Relaxed structures: Zr6AlO

Films of Zr6AlO with (11-20) faces were cut to different thicknesses. Each has the bulk's composition, and bare surfaces. Indices refer to the conventional cell of the ordered crystal (R-3). The in-plane lattice was held at the bulk's, and all atoms relaxed.

The (11-20) surface of Zr6AlO (R-3), 4.2 Å film, relaxed in r2SCAN:
8
Lattice="5.5181 -0.019 0 -1.9641 6.7879 0 0 0 16.61" pbc="T T F"
Zr 3.781 1.043 6.749
Zr -1.062 6.254 7.198
Zr 1.859 4.777 7.713
O 2.759 -0.009 8.305
Al -0.982 3.394 8.305
Zr 1.695 1.992 8.897
Zr 4.616 0.515 9.412
Zr -0.227 5.726 9.861

The (11-20) surface of Zr6AlO (R-3), 4.2 Å film, relaxed in PBEsol:
8
Lattice="5.4504 0.0001 0 -1.9167 6.7301 0 0 0 16.61" pbc="T T F"
Zr 3.71 1.049 6.766
Zr -1.037 6.218 7.198
Zr 1.841 4.749 7.721
O 2.725 0 8.305
Al -0.958 3.365 8.305
Zr 1.693 1.981 8.889
Zr 4.57 0.512 9.412
Zr -0.176 5.681 9.844

The (11-20) surface of Zr6AlO (R-3), 8.4 Å film, relaxed in r2SCAN:
16
Lattice="5.5181 -0.019 0 -1.9641 6.7879 0 0 0 20.7891" pbc="T T F"
Zr 3.791 0.992 6.72
Zr -1.041 6.237 7.188
Zr 1.776 4.873 7.669
O 2.775 0.049 8.328
Al 4.458 3.418 8.393
Zr 1.647 2.003 8.731
Zr 4.599 0.513 9.576
Zr -0.133 5.804 10.094
Zr 2.705 4.359 10.695
Zr -0.063 2.862 11.213
Zr 2.889 1.372 12.058
Al -1.886 6.744 12.396
O 1.761 3.325 12.461
Zr 0.796 5.29 13.12
Zr 3.613 3.925 13.602
Zr 0.745 2.383 14.069

The (11-20) surface of Zr6AlO (R-3), 8.4 Å film, relaxed in PBEsol:
16
Lattice="5.4504 0.0001 0 -1.9167 6.7301 0 0 0 20.7891" pbc="T T F"
Zr 3.723 1.007 6.765
Zr -1.009 6.213 7.238
Zr 1.778 4.834 7.679
O 2.746 0.024 8.364
Al 4.444 3.408 8.406
Zr 1.701 2.006 8.801
Zr 4.57 0.526 9.564
Zr -0.099 5.749 10.107
Zr 2.674 4.346 10.682
Zr -0.078 2.839 11.225
Zr 2.791 1.359 11.988
O 1.747 3.341 12.426
Al -1.868 6.687 12.383
Zr 0.797 5.261 13.11
Zr 3.584 3.883 13.551
Zr 0.769 2.358 14.024

The (11-20) surface of Zr6AlO (R-3), 12.5 Å film, relaxed in r2SCAN:
24
Lattice="5.5181 -0.019 0 -1.9641 6.7879 0 0 0 24.9683" pbc="T T F"
Zr 3.814 0.948 6.717
Zr -1.115 6.146 7.152
Zr 1.715 4.841 7.669
O 2.734 0.021 8.277
Al 4.426 3.373 8.385
Zr 1.568 1.941 8.686
Zr 4.516 0.49 9.624
Zr -0.245 5.862 10.087
Zr 2.71 4.293 10.617
Zr -0.009 2.867 11.2
Zr 2.793 1.415 12.008
Al 0 0 12.484
O 1.777 3.384 12.484
Zr 0.761 5.354 12.96
Zr 3.563 3.902 13.768
Zr 0.844 2.476 14.352
Zr 3.799 0.907 14.881
Zr -0.962 6.279 15.345
Zr 1.986 4.828 16.283
Al -0.872 3.395 16.583
O 0.82 6.748 16.691
Zr 1.839 1.928 17.3
Zr 4.669 0.623 17.816
Zr -0.26 5.82 18.251

The (11-20) surface of Zr6AlO (R-3), 12.5 Å film, relaxed in PBEsol:
24
Lattice="5.4504 0.0001 0 -1.9167 6.7301 0 0 0 24.9683" pbc="T T F"
Zr 3.741 0.967 6.791
Zr -1.081 6.121 7.232
Zr 1.714 4.808 7.704
O 2.701 0.009 8.35
Al 4.397 3.363 8.434
Zr 1.6 1.945 8.769
Zr 4.492 0.506 9.641
Zr -0.194 5.786 10.123
Zr 2.671 4.293 10.642
Zr -0.022 2.843 11.255
Zr 2.729 1.406 11.977
Al 0 0 12.484
O 1.767 3.365 12.484
Zr 0.805 5.324 12.991
Zr 3.556 3.887 13.714
Zr 0.862 2.437 14.327
Zr 3.728 0.945 14.845
Zr -0.959 6.225 15.327
Zr 1.934 4.785 16.199
Al -0.863 3.367 16.534
O 0.833 6.721 16.618
Zr 1.82 1.922 17.265
Zr 4.614 0.609 17.736
Zr -0.208 5.763 18.178
